Crystal record: Rb2K2BeAsP (R3m)

Rb2K2BeAsP was derived from Rb2K2BeAs2 (R-3m) by replacing 50% of the As by P in an ordered pattern.

How was it computed?
We optimised the atoms and lattice with plane-wave HSE06 in our DFT code, keeping the symmetry. For comparison we relaxed it with r2SCAN (our DFT code) and the machine-learned potential PET-OMAD-S.

Computing times, on virtual CPUs of a shared AMD EPYC server
Method | k-points | One run
HSE06 (our DFT code) | 5×5×5 | 49 s on 4 CPUs
r2SCAN (our DFT code) | 5×5×5 | 57 s on 1 CPU
SCAN (GPAW) | 5×5×5 | not given
TM (VASP) | 5×5×5 | not given
PBE0 (our DFT code) | 3×3×3 | 44 s on 1 CPU
PET-OMAD-S | n/a | under 1 s on 1 CPU
One run is the wall time to compute the 7-atom cell from scratch, at fixed geometry with those k-points, plus any analysis of its bands, orbitals and charges, which differs between methods. Semilocal runs correct the energies, forces and stresses of PBE0 (our DFT code) for a coarse k-mesh, and a single run's time leaves them out.

The formation energy's elemental references include orthorhombic P.

Where are the atoms?
The crystal is trigonal, R3m (No. 160, hexagonal axes), with a = 5.713 Å, c = 26.505 Å. Its sites are Be 3a (0, 0, 0.0022); K 3a (0, 0, 0.3744), 3a (0, 0, 0.6255); P 3a (0, 0, 0.0769); As 3a (0, 0, 0.9237); Rb 3a (0, 0, 0.2073), 3a (0, 0, 0.7900).

What is known of its stability?
At 0 K, HSE06 finds no imaginary vibration at the zone centre.

What does the calculation predict?
Property | HSE06 | r2SCAN | PET-OMAD-S
Band gap (eV) | 1.47 | 1.22 | n/a
Formation energy (eV/atom) | −0.436 | −0.527 | −0.360
Volume per atom (Å³) | 35.67 | 35.47 | 34.42
Bulk modulus (GPa) | n/a | n/a | 17
Harmonic-mean electron mass (m_e) | n/a | 0.301 | n/a
Harmonic-mean hole mass (m_e) | n/a | 1.89 | n/a

In HSE06 the gap is indirect. PBE0 typically makes a semiconductor's gap 0.5 eV too wide. The hybrid PBE0 in our DFT code disagrees on the band gap, giving 2.12 eV. Local-orbital PBEsol in the program GPAW disagrees on the band gap, giving 0.57 eV.